Relaxed structures: CaPd2AsP3

Biaxial strain was applied to CaPd2AsP3 in the (001) plane. Positive strain is tensile. Indices refer to the conventional cell of the ordered crystal (Imm2). The atoms and the rest of the lattice relaxed, so that the only stress is the imposed one.

CaPd2AsP3 (Imm2), relaxed in BEEF-vdW (VASP):
{"group": "Imm2", "cell": {"a": 5.52, "b": 7.155, "c": 7.307}, "sites": [["As", "2b", 0, 0.5, 0.721], ["Ca", "2a", 0, 0, 0.9734], ["P", "2b", 0, 0.5, 0.2855], ["P", "4d", 0, 0.2778, 0.4927], ["Pd", "4c", 0.2485, 0, 0.5174]]}

CaPd2AsP3 (Imm2), relaxed in HSE12 (our DFT code):
{"group": "Imm2", "cell": {"a": 5.467, "b": 7.025, "c": 7.17}, "sites": [["As", "2b", 0, 0.5, 0.7217], ["Ca", "2a", 0, 0, 0.9749], ["P", "2b", 0, 0.5, 0.2848], ["P", "4d", 0, 0.2776, 0.4943], ["Pd", "4c", 0.2484, 0, 0.515]]}

CaPd2AsP3 (Imm2), -1.2% biaxial strain in the (001) plane, relaxed in r2SCAN (our DFT code):
{"group": "Imm2", "cell": {"a": 5.39, "b": 6.981, "c": 7.252}, "sites": [["As", "2b", 0, 0.5, 0.722], ["Ca", "2a", 0, 0, 0.9758], ["P", "2b", 0, 0.5, 0.2836], ["P", "4d", 0, 0.2766, 0.4938], ["Pd", "4c", 0.2497, 0, 0.5155]]}

CaPd2AsP3 (Imm2), -1.2% biaxial strain in the (001) plane, relaxed in PBEsol (our DFT code):
{"group": "Imm2", "cell": {"a": 5.359, "b": 6.934, "c": 7.209}, "sites": [["As", "2b", 0, 0.5, 0.7243], ["Ca", "2a", 0, 0, 0.973], ["P", "2b", 0, 0.5, 0.2828], ["P", "4d", 0, 0.2757, 0.4944], ["Pd", "4c", 0.2498, 0, 0.5156]]}

CaPd2AsP3 (Imm2), -1.2% biaxial strain in the (001) plane, relaxed in BEEF-vdW (VASP):
{"group": "Imm2", "cell": {"a": 5.453, "b": 7.069, "c": 7.36}, "sites": [["As", "2b", 0, 0.5, 0.7206], ["Ca", "2a", 0, 0, 0.9745], ["P", "2b", 0, 0.5, 0.2855], ["P", "4d", 0, 0.278, 0.4926], ["Pd", "4c", 0.2497, 0, 0.5172]]}

CaPd2AsP3 (Imm2), -1.2% biaxial strain in the (001) plane, relaxed in HSE12 (our DFT code):
{"group": "Imm2", "cell": {"a": 5.402, "b": 6.939, "c": 7.219}, "sites": [["As", "2b", 0, 0.5, 0.7213], ["Ca", "2a", 0, 0, 0.9762], ["P", "2b", 0, 0.5, 0.2848], ["P", "4d", 0, 0.2777, 0.4941], ["Pd", "4c", 0.2497, 0, 0.5147]]}

CaPd2AsP3 (Imm2), -1.2% biaxial strain in the (001) plane, relaxed in HSE06 (VASP):
{"group": "Imm2", "cell": {"a": 5.411, "b": 6.941, "c": 7.223}, "sites": [["As", "2b", 0, 0.5, 0.7216], ["Ca", "2a", 0, 0, 0.9766], ["P", "2b", 0, 0.5, 0.2846], ["P", "4d", 0, 0.2775, 0.4938], ["Pd", "4c", 0.2498, 0, 0.5148]]}

CaPd2AsP3 (Imm2), +1.2% biaxial strain in the (001) plane, relaxed in r2SCAN (our DFT code):
{"group": "Imm2", "cell": {"a": 5.521, "b": 7.151, "c": 7.149}, "sites": [["As", "2b", 0, 0.5, 0.7228], ["Ca", "2a", 0, 0, 0.9741], ["P", "2b", 0, 0.5, 0.2833], ["P", "4d", 0, 0.2761, 0.494], ["Pd", "4c", 0.2469, 0, 0.5159]]}

CaPd2AsP3 (Imm2), +1.2% biaxial strain in the (001) plane, relaxed in PBEsol (our DFT code):
{"group": "Imm2", "cell": {"a": 5.489, "b": 7.103, "c": 7.1}, "sites": [["As", "2b", 0, 0.5, 0.7245], ["Ca", "2a", 0, 0, 0.9716], ["P", "2b", 0, 0.5, 0.283], ["P", "4d", 0, 0.2743, 0.4945], ["Pd", "4c", 0.2471, 0, 0.5159]]}

CaPd2AsP3 (Imm2), +1.2% biaxial strain in the (001) plane, relaxed in BEEF-vdW (VASP):
{"group": "Imm2", "cell": {"a": 5.586, "b": 7.241, "c": 7.254}, "sites": [["As", "2b", 0, 0.5, 0.7215], ["Ca", "2a", 0, 0, 0.9725], ["P", "2b", 0, 0.5, 0.2853], ["P", "4d", 0, 0.2777, 0.4928], ["Pd", "4c", 0.247, 0, 0.5176]]}

CaPd2AsP3 (Imm2), +1.2% biaxial strain in the (001) plane, relaxed in HSE12 (our DFT code):
{"group": "Imm2", "cell": {"a": 5.533, "b": 7.107, "c": 7.119}, "sites": [["As", "2b", 0, 0.5, 0.7223], ["Ca", "2a", 0, 0, 0.9737], ["P", "2b", 0, 0.5, 0.2846], ["P", "4d", 0, 0.2776, 0.4945], ["Pd", "4c", 0.2468, 0, 0.5152]]}

CaPd2AsP3 (Imm2), +1.2% biaxial strain in the (001) plane, relaxed in HSE06 (VASP):
{"group": "Imm2", "cell": {"a": 5.542, "b": 7.11, "c": 7.12}, "sites": [["As", "2b", 0, 0.5, 0.7225], ["Ca", "2a", 0, 0, 0.9746], ["P", "2b", 0, 0.5, 0.2844], ["P", "4d", 0, 0.2773, 0.4941], ["Pd", "4c", 0.2468, 0, 0.5152]]}

CaPd2AsP3 (Imm2), +2.4% biaxial strain in the (001) plane, relaxed in r2SCAN (our DFT code):
{"group": "Imm2", "cell": {"a": 5.586, "b": 7.235, "c": 7.098}, "sites": [["As", "2b", 0, 0.5, 0.7233], ["Ca", "2a", 0, 0, 0.9733], ["P", "2b", 0, 0.5, 0.2829], ["P", "4d", 0, 0.2761, 0.494], ["Pd", "4c", 0.2451, 0, 0.5162]]}

CaPd2AsP3 (Imm2), +2.4% biaxial strain in the (001) plane, relaxed in PBEsol (our DFT code):
{"group": "Imm2", "cell": {"a": 5.554, "b": 7.187, "c": 7.045}, "sites": [["As", "2b", 0, 0.5, 0.7248], ["Ca", "2a", 0, 0, 0.9712], ["P", "2b", 0, 0.5, 0.2828], ["P", "4d", 0, 0.2739, 0.4945], ["Pd", "4c", 0.2454, 0, 0.5162]]}

CaPd2AsP3 (Imm2), +2.4% biaxial strain in the (001) plane, relaxed in BEEF-vdW (VASP):
{"group": "Imm2", "cell": {"a": 5.652, "b": 7.327, "c": 7.201}, "sites": [["As", "2b", 0, 0.5, 0.722], ["Ca", "2a", 0, 0, 0.9718], ["P", "2b", 0, 0.5, 0.2848], ["P", "4d", 0, 0.2778, 0.4927], ["Pd", "4c", 0.2455, 0, 0.518]]}

CaPd2AsP3 (Imm2), +2.4% biaxial strain in the (001) plane, relaxed in HSE12 (our DFT code):
{"group": "Imm2", "cell": {"a": 5.599, "b": 7.191, "c": 7.063}, "sites": [["As", "2b", 0, 0.5, 0.7229], ["Ca", "2a", 0, 0, 0.9732], ["P", "2b", 0, 0.5, 0.2842], ["P", "4d", 0, 0.2778, 0.4944], ["Pd", "4c", 0.2453, 0, 0.5154]]}

CaPd2AsP3 (Imm2), +2.4% biaxial strain in the (001) plane, relaxed in HSE06 (VASP):
{"group": "Imm2", "cell": {"a": 5.608, "b": 7.194, "c": 7.063}, "sites": [["As", "2b", 0, 0.5, 0.723], ["Ca", "2a", 0, 0, 0.9745], ["P", "2b", 0, 0.5, 0.2839], ["P", "4d", 0, 0.2774, 0.4939], ["Pd", "4c", 0.2452, 0, 0.5154]]}

CaPd2AsP3 (Imm2), +2.4% biaxial strain in the (001) plane, other dimensions held, relaxed in r2SCAN (our DFT code):
{"group": "Imm2", "cell": {"a": 5.586, "b": 7.235, "c": 7.201}, "sites": [["As", "2b", 0, 0.5, 0.723], ["Ca", "2a", 0, 0, 0.9698], ["P", "2b", 0, 0.5, 0.2838], ["P", "4d", 0, 0.2766, 0.4946], ["Pd", "4c", 0.2462, 0, 0.5171]]}

CaPd2AsP3 (Imm2), +2.4% biaxial strain in the (001) plane, other dimensions held, relaxed in PBEsol (our DFT code):
{"group": "Imm2", "cell": {"a": 5.554, "b": 7.187, "c": 7.154}, "sites": [["As", "2b", 0, 0.5, 0.725], ["Ca", "2a", 0, 0, 0.9667], ["P", "2b", 0, 0.5, 0.2835], ["P", "4d", 0, 0.2745, 0.4953], ["Pd", "4c", 0.2464, 0, 0.5171]]}

CaPd2AsP3 (Imm2), +2.4% biaxial strain in the (001) plane, other dimensions held, relaxed in BEEF-vdW (VASP):
{"group": "Imm2", "cell": {"a": 5.652, "b": 7.327, "c": 7.307}, "sites": [["As", "2b", 0, 0.5, 0.7215], ["Ca", "2a", 0, 0, 0.9685], ["P", "2b", 0, 0.5, 0.2858], ["P", "4d", 0, 0.2784, 0.4933], ["Pd", "4c", 0.2465, 0, 0.5188]]}

CaPd2AsP3 (Imm2), +2.4% biaxial strain in the (001) plane, other dimensions held, relaxed in HSE12 (our DFT code):
{"group": "Imm2", "cell": {"a": 5.599, "b": 7.191, "c": 7.171}, "sites": [["As", "2b", 0, 0.5, 0.7226], ["Ca", "2a", 0, 0, 0.9675], ["P", "2b", 0, 0.5, 0.2855], ["P", "4d", 0, 0.2785, 0.4954], ["Pd", "4c", 0.2463, 0, 0.5167]]}

CaPd2AsP3 (Imm2), +2.4% biaxial strain in the (001) plane, other dimensions held, relaxed in HSE06 (VASP):
{"group": "Imm2", "cell": {"a": 5.608, "b": 7.194, "c": 7.174}, "sites": [["As", "2b", 0, 0.5, 0.7228], ["Ca", "2a", 0, 0, 0.9685], ["P", "2b", 0, 0.5, 0.2853], ["P", "4d", 0, 0.278, 0.495], ["Pd", "4c", 0.2463, 0, 0.5167]]}
